Relaxed structures: GeSe2

The amount of Mg in GeSe2 was varied, by putting it in place of one Ge atom in cells of 30 and 12 atoms. In each cell the atoms and the lattice relaxed.

Mg substituting for Ge in GeSe2 (I-42d), 10% Mg, spin-polarized, relaxed in PBEsol (doubtful: the cell's symmetry or starting geometry may have kept it from a lower structure):
{"group": "I-4", "cell": {"a": 12.331, "c": 10.115}, "sites": [["Ge", "2c", 0, 0.5, 0.25], ["Ge", "8g", 0.1017, 0.3002, 0.997], ["Ge", "8g", 0.1072, 0.7994, 0.7532], ["Mg", "2b", 0, 0, 0.5], ["Se", "8g", 0.0443, 0.646, 0.6302], ["Se", "8g", 0.0496, 0.1437, 0.8735], ["Se", "8g", 0.054, 0.1705, 0.3688], ["Se", "8g", 0.0572, 0.6513, 0.1201], ["Se", "8g", 0.2362, 0.2455, 0.6119]]}

Mg substituting for Ge in GeSe2 (I-42d), 10% Mg, spin-polarized, relaxed in r2SCAN (doubtful):
{"group": "I-4", "cell": {"a": 12.981, "c": 9.885}, "sites": [["Ge", "2c", 0, 0.5, 0.25], ["Ge", "8g", 0.102, 0.6996, 0.5034], ["Ge", "8g", 0.1067, 0.2019, 0.7445], ["Mg", "2a", 0, 0, 0], ["Se", "8g", 0.0449, 0.8474, 0.6245], ["Se", "8g", 0.0457, 0.3514, 0.3768], ["Se", "8g", 0.0532, 0.3502, 0.8684], ["Se", "8g", 0.0612, 0.8394, 0.1296], ["Se", "8g", 0.2451, 0.7512, 0.8885]]}

Mg substituting for Ge in GeSe2 (I-42d), 25% Mg, relaxed in PBEsol:
12
Lattice="0.6355 5.5482 0.3791 -6.1314 -0.6355 0.2648 -0.4661 0.6672 9.6074" pbc="T T T"
Se -3.633 2.977 1.432
Se -0.727 0.783 1.675
Mg -0.156 3.45 2.247
Se -2.609 4.209 3.209
Se -5.333 1.753 4.623
Ge -3.438 2.921 5.141
Se -1.72 1.496 6.017
Se -4.189 4.314 6.93
Ge -3.204 0.267 7.423
Se -4.835 1.639 8.596
Se -0.903 4.533 9.003
Ge -5.443 5.522 10.169
